Relaxed structures: Ta5Mn4Co

In Ta5Mn4Co, every Mn atom was replaced by V, Cr or Fe. Each began in the structure of Ta5Mn4Co, and the atoms and the lattice relaxed within its symmetry.

Ta5V4Co (P4/mmm), held on the lattice of Ta5Mn4Co, relaxed in PBEsol (VASP):
{"group": "P4/mmm", "cell": {"a": 3.027, "c": 15.152}, "sites": [["Co", "1d", 0.5, 0.5, 0.5], ["Ta", "1a", 0, 0, 0], ["Ta", "2g", 0, 0, 0.2044], ["Ta", "2g", 0, 0, 0.4045], ["V", "2h", 0.5, 0.5, 0.1011], ["V", "2h", 0.5, 0.5, 0.3042]]}
